Relaxed structures: TlInF3

Films of TlInF3 with (010) faces were cut to different thicknesses. Each has the bulk's composition, and bare surfaces. Indices refer to the conventional cell of the ordered crystal (C2/m). The in-plane lattice was held at the bulk's, and all atoms relaxed.

The (010) surface of TlInF3 (C2/m), 4.4 Å film, relaxed in r2SCAN:
20
Lattice="14.9843 -0.099 0 -0.7748 5.6983 0 0 0 15.1768" pbc="T T F"
F 1.782 1.512 5.253
F 12.428 4.087 5.253
Tl 10.794 2.531 6.202
Tl 3.416 3.069 6.202
In 0.506 1.284 6.841
In 13.703 4.315 6.841
F 13.509 2.15 6.902
F 0.701 3.45 6.902
F 4.957 1.25 7.064
F 9.252 4.35 7.064
F 2.148 1.55 8.113
F 12.062 4.049 8.113
F 8.58 0.551 8.275
In 6.599 1.516 8.336
In 7.611 4.084 8.336
F 5.629 5.048 8.275
Tl 11.296 0.17 8.975
Tl 2.914 5.429 8.975
F 5.323 1.288 9.924
F 8.887 4.312 9.924

The (010) surface of TlInF3 (C2/m), 4.4 Å film, relaxed in PBEsol:
20
Lattice="15.0888 -0.0002 0 -0.7429 5.6456 0 0 0 15.1768" pbc="T T F"
F 1.837 1.491 5.213
F 12.509 4.155 5.213
Tl 10.934 2.587 6.229
Tl 3.412 3.058 6.229
In 0.531 1.264 6.783
In 13.815 4.381 6.783
F 13.623 2.216 6.855
F 0.723 3.429 6.855
F 5.032 1.313 7.074
F 9.313 4.333 7.074
F 2.14 1.51 8.102
F 12.205 4.136 8.102
F 8.639 0.606 8.322
F 5.707 5.039 8.322
In 6.642 1.559 8.394
In 7.704 4.087 8.394
Tl 11.328 0.235 8.948
Tl 3.018 5.41 8.948
F 5.336 1.332 9.963
F 9.009 4.313 9.963

The (010) surface of TlInF3 (C2/m), 6.5 Å film, relaxed in r2SCAN:
30
Lattice="14.9843 -0.099 0 -0.7748 5.6983 0 0 0 17.3535" pbc="T T F"
F 13.447 2.251 6.281
Tl 9.91 2.601 6.296
Tl 4.3 2.999 6.296
F 0.763 3.348 6.281
F 2.49 1.172 6.568
In 0.416 1.313 6.585
In 13.793 4.286 6.585
F 11.72 4.428 6.568
F 5.861 1.191 6.728
F 8.349 4.408 6.728
Tl 11.463 0.04 8.677
F 8.662 0.53 8.677
In 6.63 1.506 8.677
F 0.373 1.6 8.677
F 4.32 2.21 8.677
F 9.889 3.389 8.677
F 13.837 3.999 8.677
In 7.58 4.093 8.677
F 5.547 5.07 8.677
Tl 2.746 5.559 8.677
F 5.861 1.191 10.625
F 8.349 4.408 10.625
F 2.49 1.172 10.786
In 0.416 1.313 10.768
In 13.793 4.286 10.768
F 11.72 4.428 10.786
F 13.447 2.251 11.073
Tl 9.91 2.601 11.058
Tl 4.3 2.999 11.058
F 0.763 3.348 11.073

The (010) surface of TlInF3 (C2/m), 6.5 Å film, relaxed in PBEsol:
30
Lattice="15.0888 -0.0002 0 -0.7429 5.6456 0 0 0 17.3535" pbc="T T F"
F 13.56 2.317 6.254
Tl 10.041 2.663 6.292
Tl 4.304 2.982 6.292
F 0.785 3.328 6.254
F 2.517 1.129 6.549
F 11.829 4.517 6.549
In 0.442 1.297 6.583
In 13.904 4.348 6.583
F 5.924 1.253 6.708
F 8.422 4.392 6.708
Tl 11.502 0.119 8.677
F 8.728 0.577 8.677
In 6.675 1.549 8.677
F 0.409 1.588 8.677
F 4.359 2.231 8.677
F 9.986 3.415 8.677
In 7.671 4.096 8.677
F 13.937 4.057 8.677
F 5.618 5.068 8.677
Tl 2.844 5.526 8.677
F 5.924 1.253 10.646
F 8.422 4.392 10.646
F 2.517 1.129 10.805
In 0.442 1.297 10.771
In 13.904 4.348 10.771
F 11.829 4.517 10.805
F 13.56 2.317 11.1
Tl 10.041 2.663 11.062
Tl 4.304 2.982 11.062
F 0.785 3.328 11.1
